Relaxed structures: Ta2PdS6

The amount of W in a sheet of Ta2PdS6 was varied, by putting it in place of one Ta atom in cells of 27 and 18 atoms. In each cell the atoms and the in-plane lattice relaxed.

W substituting for Ta in a sheet of Ta2PdS6, 16.7% W, relaxed in PBEsol (Quantum ESPRESSO):
27
Lattice="1.6986 -9.507 0 7.9871 6.3322 0 0 0 16.6208" pbc="T T F"
S 2.547 -6.079 6.496
S 1.983 -2.923 6.496
S 1.459 0.261 6.462
S 5.418 -5.576 7.038
S 7.78 -3.515 7.01
S 4.85 -2.4 7.038
S 7.195 -0.32 7.033
S 6.639 2.792 7.033
S 4.317 0.771 7.069
Ta 4.05 -7.451 7.884
Ta 3.484 -4.283 7.888
Ta 2.918 -1.114 7.884
Pd 0.012 0.002 8.291
Pd 9.104 0 8.32
Pd 8.541 3.152 8.32
Ta 6.766 -2.055 8.732
W 6.205 1.109 8.73
Ta 5.636 4.271 8.732
S 3.04 -6.004 9.606
S 5.407 -3.939 9.592
S 2.472 -2.822 9.606
S 4.848 -0.742 9.576
S 1.91 0.341 9.6
S 4.291 2.375 9.576
S 8.277 -3.426 10.119
S 7.652 -0.227 10.127
S 7.1 2.863 10.127

W substituting for Ta in a sheet of Ta2PdS6, 25% W, relaxed in PBEsol (Quantum ESPRESSO):
18
Lattice="9.1011 -0.0077 0 -1.1314 6.3281 0 0 0 16.6208" pbc="T T F"
S 1.442 0.259 6.475
S 0.852 3.413 6.491
S 6.629 2.792 7.029
S 3.708 3.929 7.028
S 6.047 6.002 7.022
S 4.305 0.768 7.072
Ta 2.348 2.052 7.888
Ta 1.777 5.213 7.89
Pd 9.092 0.003 8.301
Pd 8.53 3.142 8.32
W 6.198 1.107 8.726
Ta 5.62 4.269 8.725
S 1.894 0.337 9.605
S 4.285 2.374 9.581
S 1.352 3.507 9.613
S 3.711 5.584 9.582
S 7.087 2.867 10.127
S 6.519 6.093 10.116
